Crystal record: Li2Mn2Nb2O9 (C2/c)

The starting structure is that of Mn2Zn2Nb2O9 (P3c1), with Zn replaced by Li.

VASP relaxed the atoms and the lattice in PBE+U, with PBE PAW potentials (Li_sv, O, Mn_pv, Nb_pv), a 520 eV cutoff, Gaussian smearing of 0.05 eV, U = 3.9 eV on Mn d and 5×5×2 k-points along the computed cell's own vectors. r2SCAN was run once at that geometry, with no U, from the same starting spins. The spins are collinear and spin–orbit coupling is left out, so no moment has an orbital part. An atom's moment is the part within a sphere round it, so the atoms' moments needn't add up to the cell's. In a test, such moments on V to Ni lay typically 0.2 to 0.4 μB from measured ordered moments. In a test, a search of spin orders like the one below ended with antiparallel spins for three in four known antiferromagnets, and with parallel ones for seven in eight ferromagnets.

Computing times, on virtual CPUs of a shared Intel Xeon server
Method | k-points | Work | Runs | Total CPU time
PBE+U (VASP) | 5×5×2 | 1 cell of 30 atoms, relaxed | 35 | 27 h
r2SCAN (VASP) | 5×5×2 | 1 cell of 30 atoms, fixed geometry | 1 | 2.1 h
A total includes any relaxation, mostly from another method's geometry, and further runs for band edges, spin states, other properties or references, whose cells and meshes can differ.

The PBE+U formation energy is against the pure elements, each relaxed by the same method but with no U on Mn. It includes the fitted corrections of Wang et al. (2021) that the Materials Project uses: −0.687 eV for each O and −1.668 eV for each Mn. In a test on known compounds, such values lay typically 0.05 eV per atom from measured enthalpies, and over 0.18 in one case of ten. It doesn't show whether the crystal is stable against other compounds.

Property | Method and value
Net spin moment of the 30-atom cell | PBE+U gives 16.00 μB, r2SCAN gives 16.00 μB
Formation energy | PBE+U gives −2.544 eV/atom
Volume | PBE+U gives 11.07 Å³ per atom

In PBE+U the state given has parallel spins, and a gap at the computed k-points. Its spins started with sizes of 5 μB on Mn and 0.6 μB on Nb. The crystal was first relaxed from a start with parallel spins, and two other patterns of signs were then tried at that geometry. The first state was taken further. The nearest other had antiparallel spins that cancel, and lay 3 meV per atom of Mn above it. So small a difference leaves the true order open. While the symmetry was kept, the lowest of these states had partly filled d levels and no gap. So it was relaxed again with no symmetry, which lets the d orbitals fill otherwise. That lowered it by 44 meV per atom, and gave the structure and values here. The orders weren't compared again. Any distortions of under 0.02 Å were then averaged out. The crystal started in the space group P3c1 and ended in C2/c. That change may belong to this one state at 0 K, and need not be seen in a sample.

The crystal is monoclinic, C2/c (No. 15), with a = 9.263 Å, b = 5.045 Å, c = 14.259 Å, β = 94.8°. These and the sites are of the conventional cell, and the computed one has 30 atoms.

Element | Site | Position | Spin moment in PBE+U (μB) | Spin moment in r2SCAN (μB)
Li | 8f | 0.1692, 0.0065, 0.2870 | 0.00 | 0.00
O | 8f | 0.1720, 0.3154, 0.4219 | −0.05 | 0.00
O | 8f | 0.3583, 0.1461, 0.2532 | −0.01 | 0.00
O | 8f | 0.4817, 0.3253, 0.0776 | 0.00 | 0.03
O | 8f | 0.1642, 0.3167, 0.0834 | 0.00 | 0.02
O | 4e | 0, 0.2089, 1/4 | 0.00 | 0.00
Mn | 8f | 0.1662, 0.0056, 0.5052 | 3.86 | 3.73
Nb | 8f | 0.0181, 0.4929, 0.1478 | 0.07 | 0.09